Relaxed structures: Sc3CoGa3Sn2

Films of Sc3CoGa3Sn2 with (10-10) faces were cut to different thicknesses. Each has the bulk's composition, and bare surfaces. Indices refer to the conventional cell of the ordered crystal (P-62m). The in-plane lattice was held at the bulk's, and all atoms relaxed.

Sc3CoGa3Sn2 (P-62m), relaxed in PBEsol (GPAW):
{"group": "P-62m", "cell": {"a": 6.926, "c": 4.004}, "sites": [["Co", "1a", 0, 0, 0], ["Ga", "3g", 0, 0.2245, 0.5], ["Sc", "3f", 0, 0.6265, 0], ["Sn", "2d", "1/3", "2/3", 0.5]]}

The (10-10) surface of Sc3CoGa3Sn2 (P-62m), 6.0 Å film, relaxed in r2SCAN (VASP):
9
Lattice="6.9765 0 0 0 4.0444 0 0 0 17.4714" pbc="T T F"
Sn 6.964 2.022 6.447
Sc 4.745 0 6.625
Ga 2.702 2.022 7.431
Sc 0.794 0 8.736
Co 3.521 0 8.736
Ga 5.235 2.022 8.736
Ga 2.702 2.022 10.041
Sc 4.745 0 10.847
Sn 6.964 2.022 11.025

The (10-10) surface of Sc3CoGa3Sn2 (P-62m), 6.0 Å film, relaxed in PBEsol (GPAW):
9
Lattice="6.9265 0 0 0 4.0043 0 0 0 17.4714" pbc="T T F"
Sn 6.914 2.002 6.457
Sc 4.713 0 6.629
Ga 2.675 2.002 7.419
Sc 0.781 0 8.736
Co 3.504 0 8.736
Ga 5.207 2.002 8.736
Ga 2.675 2.002 10.052
Sc 4.713 0 10.843
Sn 6.914 2.002 11.014

The (10-10) surface of Sc3CoGa3Sn2 (P-62m), 12.0 Å film, relaxed in r2SCAN (VASP):
18
Lattice="6.9765 0 0 0 4.0444 0 0 0 23.4619" pbc="T T F"
Sn 6.947 2.022 6.5
Sc 4.728 0 6.647
Ga 2.716 2.022 7.345
Sc 0.874 0 8.65
Ga 5.112 2.022 8.705
Co 3.499 0 8.801
Ga 2.713 2.022 10.01
Sn 0.011 2.022 10.74
Sc 4.795 0 10.983
Sc 1.307 0 12.479
Sn 3.5 2.022 12.722
Ga 6.201 2.022 13.452
Co 0.01 0 14.66
Sc 4.362 0 14.812
Ga 1.623 2.022 14.757
Ga 6.204 2.022 16.117
Sc 1.24 0 16.815
Sn 3.459 2.022 16.962

The (10-10) surface of Sc3CoGa3Sn2 (P-62m), 12.0 Å film, relaxed in PBEsol (GPAW):
18
Lattice="6.9265 0 0 0 4.0043 0 0 0 23.4619" pbc="T T F"
Sn 6.895 2.002 6.522
Sc 4.691 0 6.674
Ga 2.681 2.002 7.367
Sc 0.845 0 8.68
Ga 5.09 2.002 8.723
Co 3.479 0 8.816
Ga 2.691 2.002 10.043
Sn 0.015 2.002 10.746
Sc 4.782 0 11.009
Sc 1.319 0 12.452
Sn 3.478 2.002 12.716
Ga 6.154 2.002 13.419
Co 0.016 0 14.646
Ga 1.627 2.002 14.738
Sc 4.308 0 14.782
Ga 6.144 2.002 16.095
Sc 1.227 0 16.788
Sn 3.432 2.002 16.94

The (10-10) surface of Sc3CoGa3Sn2 (P-62m), 18.0 Å film, relaxed in r2SCAN (VASP):
27
Lattice="6.9765 0 0 0 4.0444 0 0 0 29.4524" pbc="T T F"
Sn 6.915 2.022 6.434
Sc 4.687 0 6.596
Ga 2.689 2.022 7.272
Sc 0.859 0 8.603
Ga 5.098 2.022 8.652
Co 3.48 0 8.767
Ga 2.701 2.022 9.946
Sn 0.001 2.022 10.697
Sc 4.773 0 10.909
Sc 1.331 0 12.441
Sn 3.523 2.022 12.71
Ga 6.25 2.022 13.382
Co 0.049 0 14.726
Sc 4.435 0 14.726
Ga 1.594 2.022 14.726
Ga 6.25 2.022 16.07
Sn 3.523 2.022 16.742
Sc 1.331 0 17.012
Sc 4.773 0 18.543
Sn 0.001 2.022 18.756
Ga 2.701 2.022 19.507
Co 3.48 0 20.685
Sc 0.859 0 20.85
Ga 5.098 2.022 20.8
Ga 2.689 2.022 22.18
Sc 4.687 0 22.856
Sn 6.915 2.022 23.018

The (10-10) surface of Sc3CoGa3Sn2 (P-62m), 18.0 Å film, relaxed in PBEsol (GPAW):
27
Lattice="6.9265 0 0 0 4.0043 0 0 0 29.4524" pbc="T T F"
Sn 6.869 2.002 6.493
Sc 4.654 0 6.659
Ga 2.659 2.002 7.34
Sc 0.832 0 8.67
Ga 5.079 2.002 8.705
Co 3.465 0 8.817
Ga 2.68 2.002 10.024
Sn 0.005 2.002 10.731
Sc 4.761 0 10.976
Sc 1.332 0 12.447
Sn 3.494 2.002 12.728
Ga 6.191 2.002 13.378
Co 0.042 0 14.726
Sc 4.373 0 14.726
Ga 1.588 2.002 14.726
Ga 6.191 2.002 16.074
Sn 3.494 2.002 16.724
Sc 1.332 0 17.005
Sc 4.761 0 18.476
Sn 0.005 2.002 18.721
Ga 2.68 2.002 19.428
Co 3.465 0 20.635
Ga 5.079 2.002 20.747
Sc 0.832 0 20.782
Ga 2.659 2.002 22.112
Sc 4.654 0 22.793
Sn 6.869 2.002 22.959
